Pb2Sn4BeCdTe8 (Fmmm)

Pb2Sn4BeCdTe8 was built from PbSn2HgTe4 (Pmmm; itself made from PbSnTe2 by substitution) by replacing 50% of the Hg by Cd in an ordered pattern, then replacing Hg by Be.

How was it computed?
r2SCAN: meta-GGA DFT (VASP), gave the structure
PBEsol: plane-wave DFT (VASP), relaxed for itself
PET-MAD-S 1.6: machine-learned potential, relaxed for itself

Computing times, on virtual CPUs of a shared Intel Xeon server
Method | k-points | One run
r2SCAN (VASP) | 4×4×4 | 5.3 min on 16 CPUs
PBEsol (VASP) | 4×4×4 | 2.4 min on 6 CPUs
HSE06 (VASP) | 2×2×2 | 4 min on 16 CPUs
PET-MAD-S 1.6 | n/a | under 1 s on 1 CPU
One run is the wall time to compute the 16-atom cell from scratch, at fixed geometry with those k-points, plus any analysis of its bands, orbitals and charges, which differs between methods.

A machine-learned potential finds that this structure, once disturbed, distorts and gains at least 34 meV per atom.

What does the calculation predict?
Property | r2SCAN | PBEsol | PET-MAD-S 1.6
Formation energy (eV/atom) | −0.263 | −0.226 | −0.276
Volume per atom (Å³) | 31.18 | 29.64 | 31.27

It has no band gap in r2SCAN. The hybrid r2SCANh in the program VASP has no result, as it ends with partly filled bands, in which exact exchange at long range can trap a run.

What is known of its stability?
At 0 K, PET-MAD-S 1.6 finds it unstable, with imaginary vibration at the zone centre (down to 164i cm⁻¹).

Where are the atoms?
{"space_group": "Fmmm (No. 69)", "abc_angstrom": [8.883, 12.716, 17.666], "angles": [90, 90, 90], "sites": [["Sn", "16j", 0.25, 0.25, 0.1221], ["Te", "8c", 0, 0.25, 0.25], ["Te", "16n", 0.2851, 0, 0.1066], ["Te", "8h", 0, 0.2342, 0], ["Cd", "4a", 0, 0, 0], ["Be", "4b", 0, 0, 0.5], ["Pb", "8i", 0, 0, 0.252]]}